Monoclinic HfTi7N8 from first principles

HfTi7N8 was modelled from ZrTi7N8 (P2/m; itself made from TiN by substitution) by replacing Zr by Hf.

PBEsol: plane-wave DFT (VASP), gave the structure
PET-OMAD-S: machine-learned potential, relaxed for itself

Computing times, on virtual CPUs of a shared server
Method | k-points | One run
PBEsol (VASP) | 6×10×3 | 2.9 min on 6 CPUs
LAK (VASP) | 6×10×3 | 5 min on 8 CPUs
PET-OMAD-S | n/a | under 1 s on 1 CPU
One run is the wall time to compute the 16-atom cell from scratch, at fixed geometry with those k-points, plus any analysis of its bands, orbitals and charges, which differs between methods.

The density of states is a broadened average over interpolated bands, and can be 20% or more from the value at the Fermi level itself.

data_HfTi7N8
_symmetry_space_group_name_H-M 'P2/m'
_symmetry_Int_Tables_number 10
_cell_length_a 5.205
_cell_length_b 3.004
_cell_length_c 9.959
_cell_angle_alpha 90
_cell_angle_beta 99.94
_cell_angle_gamma 90
loop_
_atom_site_label
_atom_site_fract_x
_atom_site_fract_y
_atom_site_fract_z
N1 0.6187 0 0.3712
N2 0.1278 0.5 0.3683
N3 0.8744 0 0.1234
N4 0.3738 0.5 0.1224
Ti1 0.253 0 0.2468
Ti2 0.5 0.5 0.5
Ti3 0 0.5 0
Ti4 0.7439 0.5 0.2441
Ti5 0.5 0 0
Hf1 0 0 0.5

At 0 K, PET-OMAD-S finds no imaginary vibration in a supercell of 64 atoms.

Method | Formation energy (eV/atom) | Volume per atom (Å³) | Bulk modulus (GPa) | Density of states within 0.4 eV of E_F (states/eV per atom)
PBEsol | −1.945 | 9.59 | n/a | 0.40
PET-OMAD-S | −1.949 | 9.56 | 263 | n/a

It has no band gap in PBEsol, and the states at the Fermi level are mainly Ti d.